Crystal record: Ba6Sr8Ca (R-3)

The starting structure is a calculated one from the Alexandria database (agm006034499).

The geometry is from r2SCAN (VASP, 520 eV cutoff) under symmetry constraints. Values from PBEsol (VASP) and the machine-learned potential PET-OMAD-S follow a separate relaxation.

Computing times, on virtual CPUs of a shared Intel Xeon server
Method | k-points | One run
r2SCAN (VASP) | 3×3×3 | not given
r2SCAN (GPAW) | 3×3×3 | 28 min on 8 CPUs
PBEsol (VASP) | 3×3×3 | not given
TASK (VASP) | 3×3×3 | not given
sX-LDA (VASP) | 2×2×2 | not given
PET-OMAD-S | n/a | under 1 s on 1 CPU
One run is the wall time to compute the 15-atom cell from scratch, at fixed geometry with those k-points, plus any analysis of its bands, orbitals and charges, which differs between methods.

data_Ba6Sr8Ca
_symmetry_space_group_name_H-M 'R-3'
_symmetry_Int_Tables_number 148
_cell_length_a 10.821
_cell_length_b 10.821
_cell_length_c 26.507
_cell_angle_alpha 90
_cell_angle_beta 90
_cell_angle_gamma 120
loop_
_atom_site_label
_atom_site_fract_x
_atom_site_fract_y
_atom_site_fract_z
Ca1 0 0 0
Sr1 0 0 0.4241
Sr2 0.0542 0.2535 0.1326
Ba1 0.247 0.0196 0.2905

Formation energy (eV/atom): r2SCAN gives 0.045, PBEsol gives 0.041, PET-OMAD-S gives 0.040
Volume per atom (Å³): r2SCAN gives 59.73, PBEsol gives 54.45, PET-OMAD-S gives 54.72
Bulk modulus (GPa): PET-OMAD-S gives 10

It has no band gap in r2SCAN.

At 0 K, PET-OMAD-S finds no imaginary vibration at the zone centre. In r2SCAN it is unstable against its elements.